Magnetic moments of Rb6KMnAs4 (Pmn21)

The starting structure is that of Rb7NbAs4 (Pmn21), with Nb replaced by Mn, and the Rb on one of its sites replaced by K.

VASP relaxed the atoms and the lattice in PBE, with PBE PAW potentials (K_sv, Mn_pv, As, Rb_sv), a 520 eV cutoff, Gaussian smearing of 0.1 eV and 3×3×3 k-points along the computed cell's own vectors. The spins are collinear and spin–orbit coupling is left out, so no moment has an orbital part. An atom's moment is the part within a sphere round it, so the atoms' moments needn't add up to the cell's. In a test, such moments on V to Ni lay typically 0.2 to 0.4 μB from measured ordered moments. In a test, a search of spin orders like the one below ended with antiparallel spins for three in four known antiferromagnets, and with parallel ones for seven in eight ferromagnets.

Computing times, on virtual CPUs of a shared server
Method | k-points | Work | Runs | Total CPU time
PBE (VASP) | 3×3×3 | 1 cell of 24 atoms, relaxed | 5 | 3.8 h
A total includes any relaxation, mostly from another method's geometry, and further runs for band edges, spin states, other properties or references, whose cells and meshes can differ.

The PBE formation energy is against the pure elements, each relaxed by the same method, and has no fitted corrections. In a test on known compounds, such values lay typically 0.05 eV per atom from measured enthalpies, and over 0.18 in one case of ten. It doesn't show whether the crystal is stable against other compounds.

The crystal is orthorhombic (Pmn21). Its 24-atom cell in fractional coordinates:
a, b, c = 10.825, 9.444, 8.746 Å; α, β, γ = 90°, 90°, 90°
K 0 0.009 0.8928
K 0.5 0.991 0.3928
Mn 0 0.6672 0.998
Mn 0.5 0.3328 0.498
As 0 0.6801 0.7252
As 0.5 0.3199 0.2252
As 0 0.4233 0.071
As 0.5 0.5767 0.571
As 0.8138 0.7911 0.0839
As 0.6862 0.2089 0.5839
As 0.3137 0.2089 0.5839
As 0.1862 0.7911 0.0839
Rb 0.2846 0.8382 0.7059
Rb 0 0.8694 0.3905
Rb 0.7164 0.4752 0.8693
Rb 0.5 0.1306 0.8905
Rb 0 0.3265 0.6657
Rb 0.5 0.6735 0.1657
Rb 0.7846 0.1618 0.2059
Rb 0.7836 0.5248 0.3693
Rb 0.2164 0.5248 0.3693
Rb 0.2836 0.4752 0.8693
Rb 0.7154 0.8382 0.7059
Rb 0.2154 0.1618 0.2059

Spin moments in μB, in the same order of atoms:
PBE: 0.00 0.00 2.57 2.57 −0.10 −0.10 −0.12 −0.12 −0.10 −0.10 −0.10 −0.10 0.00 0.00 0.00 0.00 0.00 0.00 0.00 0.00 0.00 0.00 0.00 0.00

Net spin moment of the 24-atom cell: PBE gives 4.02 μB
Formation energy: PBE gives −0.272 eV/atom
Volume: PBE gives 37.26 Å³ per atom

In PBE the state given has parallel spins, and no gap or one of under 0.1 eV. Its spins started with sizes of 4 μB on Mn. The crystal was first relaxed from a start with parallel spins, and one other pattern of signs was then tried at that geometry. The first state is the one given. The other had antiparallel spins that cancel, and lay 34 meV per atom of Mn above it. An order that wasn't tried may lie lower. The relaxation kept the symmetry of the atoms and their starting spins. Any distortions of under 0.02 Å were then averaged out.